Relaxed structures: ZnSiO3

In ZnSiO3, every Zn atom was replaced by Mg or Cd. Each began in the structure of ZnSiO3, and the atoms and the lattice relaxed within its symmetry.

ZnSiO3 (Cm), relaxed in r2SCAN (VASP):
{"group": "Cm", "cell": {"a": 12.629, "b": 2.777, "c": 6.024, "beta": 104.34}, "sites": [["O", "2a", 0.0265, 0.5, 0.7579], ["O", "2a", 0.175, 0, 0.0614], ["O", "2a", 0.1791, 0, 0.6236], ["O", "2a", 0.3164, 0.5, 0.4681], ["O", "2a", 0.3488, 0.5, 0.8547], ["O", "2a", 0.4976, 0, 0.2848], ["Si", "2a", 0.0999, 0, 0.8021], ["Si", "2a", 0.3165, 0, 0.6687], ["Zn", "2a", 0.1425, 0.5, 0.2769], ["Zn", "2a", 0.3976, 0.5, 0.2017]]}

MgSiO3 (Cm), unstable to distortion according to a learned potential, relaxed in r2SCAN (VASP):
{"group": "Cm", "cell": {"a": 12.776, "b": 2.789, "c": 5.834, "beta": 102.71}, "sites": [["Mg", "2a", 0.0969, 0, 0.7944], ["Mg", "2a", 0.3562, 0, 0.704], ["O", "2a", 0.0033, 0.5, 0.7353], ["O", "2a", 0.157, 0, 0.1431], ["O", "2a", 0.1822, 0, 0.5375], ["O", "2a", 0.322, 0.5, 0.3898], ["O", "2a", 0.3276, 0.5, 0.9295], ["O", "2a", 0.4704, 0, 0.2415], ["Si", "2a", 0.1847, 0.5, 0.3334], ["Si", "2a", 0.3997, 0.5, 0.1914]]}

CdSiO3 (Cm), unstable to distortion according to a learned potential, relaxed in r2SCAN (VASP):
{"group": "Cm", "cell": {"a": 13.326, "b": 2.786, "c": 6.722, "beta": 107.23}, "sites": [["Cd", "2a", 0.1277, 0.5, 0.2686], ["Cd", "2a", 0.3625, 0.5, 0.1681], ["O", "2a", 0.0503, 0.5, 0.7832], ["O", "2a", 0.1862, 0, 0.6494], ["O", "2a", 0.1967, 0, 0.0551], ["O", "2a", 0.3012, 0.5, 0.4721], ["O", "2a", 0.36, 0.5, 0.822], ["O", "2a", 0.484, 0, 0.3097], ["Si", "2a", 0.1188, 0, 0.8147], ["Si", "2a", 0.3126, 0, 0.6571]]}

CdSiO3 (Cm), unstable to distortion according to a learned potential, relaxed in PBE (Quantum ESPRESSO):
{"group": "Cm", "cell": {"a": 13.543, "b": 2.808, "c": 6.855, "beta": 105.54}, "sites": [["Cd", "2a", 0.1283, 0.5, 0.2725], ["Cd", "2a", 0.3644, 0.5, 0.1583], ["O", "2a", 0.0549, 0.5, 0.8004], ["O", "2a", 0.1849, 0, 0.6536], ["O", "2a", 0.2003, 0, 0.0591], ["O", "2a", 0.2968, 0.5, 0.4671], ["O", "2a", 0.3571, 0.5, 0.8103], ["O", "2a", 0.4823, 0, 0.3002], ["Si", "2a", 0.1226, 0, 0.8277], ["Si", "2a", 0.3084, 0, 0.6506]]}

CdSiO3 (Cm), held on the lattice of ZnSiO3, relaxed in r2SCAN (VASP):
{"group": "Cm", "cell": {"a": 12.603, "b": 2.777, "c": 6.034, "beta": 104.52}, "sites": [["Cd", "2a", 0.1309, 0, 0.8508], ["Cd", "2a", 0.3826, 0, 0.7199], ["O", "2a", 0.0258, 0.5, 0.6275], ["O", "2a", 0.1293, 0, 0.1954], ["O", "2a", 0.2016, 0, 0.5608], ["O", "2a", 0.3015, 0.5, 0.9313], ["O", "2a", 0.3117, 0.5, 0.3643], ["O", "2a", 0.4538, 0, 0.1946], ["Si", "2a", 0.1783, 0.5, 0.374], ["Si", "2a", 0.3845, 0.5, 0.1813]]}

CdSiO3 (Cm), held on the lattice of ZnSiO3, relaxed in PBE (Quantum ESPRESSO):
{"group": "Cm", "cell": {"a": 13.447, "b": 2.787, "c": 5.968, "beta": 102.08}, "sites": [["Cd", "2a", 0.1183, 0, 0.8427], ["Cd", "2a", 0.3804, 0, 0.7155], ["O", "2a", 0.0202, 0.5, 0.6313], ["O", "2a", 0.1408, 0, 0.2001], ["O", "2a", 0.2028, 0, 0.5695], ["O", "2a", 0.3039, 0.5, 0.9301], ["O", "2a", 0.3134, 0.5, 0.3686], ["O", "2a", 0.4501, 0, 0.1905], ["Si", "2a", 0.1875, 0.5, 0.3782], ["Si", "2a", 0.3825, 0.5, 0.1735]]}
